Relaxed structures: HgGeTe

One point defect at a time was put into HgGeTe: Ge vacancy; Hg vacancy. The perfect cell has 27 atoms. Its lattice was held, and the atoms relaxed.

HgGeTe (P3m1), relaxed in r2SCAN:
{"group": "P3m1", "cell": {"a": 4.221, "c": 5.662}, "sites": [["Ge", "1c", "2/3", "1/3", 0.3202], ["Hg", "1a", 0, 0, 0.0037], ["Te", "1b", "1/3", "2/3", 0.5723]]}

HgGeTe (P3m1), relaxed in PBEsol:
{"group": "P3m1", "cell": {"a": 4.074, "c": 5.416}, "sites": [["Ge", "1c", "2/3", "1/3", 0.3077], ["Hg", "1a", 0, 0, 0.9915], ["Te", "1b", "1/3", "2/3", 0.597]]}

A neutral Ge vacancy in HgGeTe (P3m1), 27-atom cell, relaxed in r2SCAN:
{"group": "R3m", "cell": {"a": 12.662, "c": 16.987}, "sites": [["Ge", "3a", 0, 0, 0.3281], ["Ge", "3a", 0, 0, 0.6719], ["Ge", "18c", 0.0005, 0.338, 0.3309], ["Hg", "9b", 0.0868, 0.5434, 0.5539], ["Hg", "9b", 0.1078, 0.2157, 0.2196], ["Hg", "9b", 0.1093, 0.2186, 0.5579], ["Te", "9b", 0.2169, 0.1084, 0.0707], ["Te", "9b", 0.2213, 0.1106, 0.7531], ["Te", "9b", 0.2214, 0.4428, 0.0804]]}

A neutral Ge vacancy in HgGeTe (P3m1), 27-atom cell, relaxed in PBEsol:
{"group": "R3m", "cell": {"a": 12.221, "c": 16.248}, "sites": [["Ge", "3a", 0, 0, 0.3228], ["Ge", "3a", 0, 0, 0.6726], ["Ge", "18c", 0.0006, 0.3368, 0.327], ["Hg", "9b", 0.0775, 0.5388, 0.5471], ["Hg", "9b", 0.1061, 0.2122, 0.5568], ["Hg", "9b", 0.1093, 0.2185, 0.218], ["Te", "9b", 0.2031, 0.1016, 0.0708], ["Te", "9b", 0.221, 0.442, 0.4309], ["Te", "9b", 0.2216, 0.4431, 0.0879]]}

A neutral Hg vacancy in HgGeTe (P3m1), 27-atom cell, relaxed in r2SCAN:
{"group": "R3m", "cell": {"a": 12.662, "c": 16.987}, "sites": [["Ge", "9b", 0.2206, 0.4412, 0.437], ["Ge", "9b", 0.221, 0.4419, 0.1071], ["Ge", "9b", 0.2211, 0.4423, 0.7762], ["Hg", "3a", 0, 0, 0.3347], ["Hg", "3a", 0, 0, 0.6666], ["Hg", "18c", 0.0048, 0.3372, 0.6683], ["Te", "9b", 0.1063, 0.5532, 0.8623], ["Te", "9b", 0.1089, 0.5545, 0.5213], ["Te", "9b", 0.111, 0.5555, 0.1891]]}

A neutral Hg vacancy in HgGeTe (P3m1), 27-atom cell, relaxed in PBEsol:
{"group": "R3m", "cell": {"a": 12.221, "c": 16.248}, "sites": [["Ge", "9b", 0.2172, 0.4344, 0.7688], ["Ge", "9b", 0.2206, 0.1103, 0.436], ["Ge", "9b", 0.2213, 0.4426, 0.4371], ["Hg", "3a", 0, 0, 0.3291], ["Hg", "3a", 0, 0, 0.6654], ["Hg", "18c", 0.0018, 0.3316, 0.3306], ["Te", "9b", 0.1089, 0.5544, 0.5317], ["Te", "9b", 0.1108, 0.5554, 0.8631], ["Te", "9b", 0.1108, 0.2217, 0.534]]}
